Relaxed structures: MnTi2SnO6

Biaxial strain was applied to MnTi2SnO6 in the (0001) plane. Positive strain is tensile. The atoms and the rest of the lattice relaxed, so that the only stress is the imposed one.

MnTi2SnO6 (R3), -1% biaxial strain in the (0001) plane, spin-polarized, relaxed in PBEsol (GPAW):
{"group": "R3", "cell": {"a": 5.3, "c": 13.826}, "sites": [["Mn", "3a", 0, 0, 0.2799], ["O", "9b", 0.0564, 0.7148, 0.5645], ["O", "9b", 0.117, 0.3441, 0.065], ["Sn", "3a", 0, 0, 0.7647], ["Ti", "3a", 0, 0, 0.502], ["Ti", "3a", 0, 0, 0.9978]]}

MnTi2SnO6 (R3), +1% biaxial strain in the (0001) plane, spin-polarized, relaxed in PBEsol (GPAW):
{"group": "R3", "cell": {"a": 5.407, "c": 13.576}, "sites": [["Mn", "3a", 0, 0, 0.7209], ["O", "9b", 0.0073, 0.6141, 0.769], ["O", "9b", 0.0103, 0.447, 0.2687], ["Sn", "3a", 0, 0, 0.2353], ["Ti", "3a", 0, 0, 0.0006], ["Ti", "3a", 0, 0, 0.4973]]}

MnTi2SnO6 (R3), +2% biaxial strain in the (0001) plane, spin-polarized, relaxed in PBEsol (GPAW):
{"group": "R3", "cell": {"a": 5.461, "c": 13.466}, "sites": [["Mn", "3a", 0, 0, 0.7208], ["O", "9b", 0.0069, 0.6115, 0.7691], ["O", "9b", 0.01, 0.446, 0.269], ["Sn", "3a", 0, 0, 0.2352], ["Ti", "3a", 0, 0, 0.497], ["Ti", "3a", 0, 0, 0.9999]]}

MnTi2SnO6 (R3), +2% biaxial strain in the (0001) plane, other dimensions held, spin-polarized, relaxed in PBEsol (GPAW):
{"group": "R3", "cell": {"a": 5.461, "c": 13.696}, "sites": [["Mn", "3a", 0, 0, 0.7185], ["O", "9b", 0.0056, 0.6101, 0.7698], ["O", "9b", 0.0098, 0.4486, 0.2699], ["Sn", "3a", 0, 0, 0.2328], ["Ti", "3a", 0, 0, 0.4969], ["Ti", "3a", 0, 0, 0.9996]]}
